Crystal record: LiAgRuH6 (P-6m2)

This crystal was derived from KInRuH6 (P312) by replacing K by Cs, then replacing Cs by Li, then replacing In by Ag.

Method
r2SCAN: meta-GGA DFT (our DFT code), gave the structure
PBEsol: plane-wave DFT (GPAW), relaxed for itself
RPA@r2SCAN: random-phase approximation (VASP), at the r2SCAN geometry

Computing times, on virtual CPUs of a shared AMD EPYC server
Method | k-points | One run
r2SCAN (our DFT code) | 7×7×6 | 21 s on 1 CPU
r2SCAN (VASP) | 7×7×6 | not given
PBEsol (GPAW) | 7×7×6 | not given
SCAN (GPAW) | 7×7×6 | not given
HSE06 (VASP) | 4×4×4 | not given
HSEsol+SOC (our DFT code) | 4×4×4 | 2.2 min on 2 CPUs
RPA@r2SCAN (VASP) | n/a | not given
PBEsol+DMFT (w2dynamics) | 10×10×8 | not given
One run is the wall time to compute the 9-atom cell from scratch, at fixed geometry with those k-points, plus any analysis of its bands, orbitals and charges, which differs between methods. The RPA's time for a cell covers about twenty starts of its program, on the primitive cell and several k-meshes, which count as one run. DMFT's k-points and times are for primitive cells, which can have fewer atoms, and one run covers its bands and all the iterations of its loop.

A machine-learned potential finds that this structure, once disturbed, distorts and gains at least 207 meV per atom. The RPA's numerical error is about 5 meV per atom in a crystal with a clear gap and 15 in one without, or at times three times that, so it doesn't resolve smaller differences. The density of states is a broadened average over interpolated bands, and can be 20% or more from the value at the Fermi level itself.

Properties
Property | Method and value
Formation energy (eV/atom) | r2SCAN gives 0.184, PBEsol gives 0.169, RPA@r2SCAN gives 0.314
Volume per atom (Å³) | r2SCAN gives 10.28, PBEsol gives 10.00
Density of states at E_F (states/eV per atom) | r2SCAN gives 0.29, PBEsol gives 0.32
Highest phonon at Γ (cm⁻¹) | PBEsol gives 2041

It has no band gap in r2SCAN. Dynamical mean-field theory (PBEsol+DMFT in w2dynamics; U = 4.7 eV and J = 0.62 eV on Ru d) describes the paramagnet at 600 K. Such results depend on U and J. The paramagnet is a Fermi liquid. It has a mass enhancement of 1.2 and no large unscreened d moment.

Stability
At 0 K, PBEsol finds it unstable, with imaginary vibration at the zone centre (down to 381i cm⁻¹). In r2SCAN it is unstable against its elements.

Structure
The crystal is hexagonal (P-6m2). Its primitive cell in POSCAR format:
LiAgRuH6
1.0
4.6957 0 0
-2.3478 4.0666 0
0 0 4.8455
H Li Ru Ag
6 1 1 1
Direct
0.1836 0.3672 0.2774
0.6328 0.8164 0.2774
0.1836 0.8164 0.2774
0.6328 0.8164 0.7226
0.1836 0.3672 0.7226
0.1836 0.8164 0.7226
0 0 0
0.3333 0.6667 0.5
0.6667 0.3333 0.5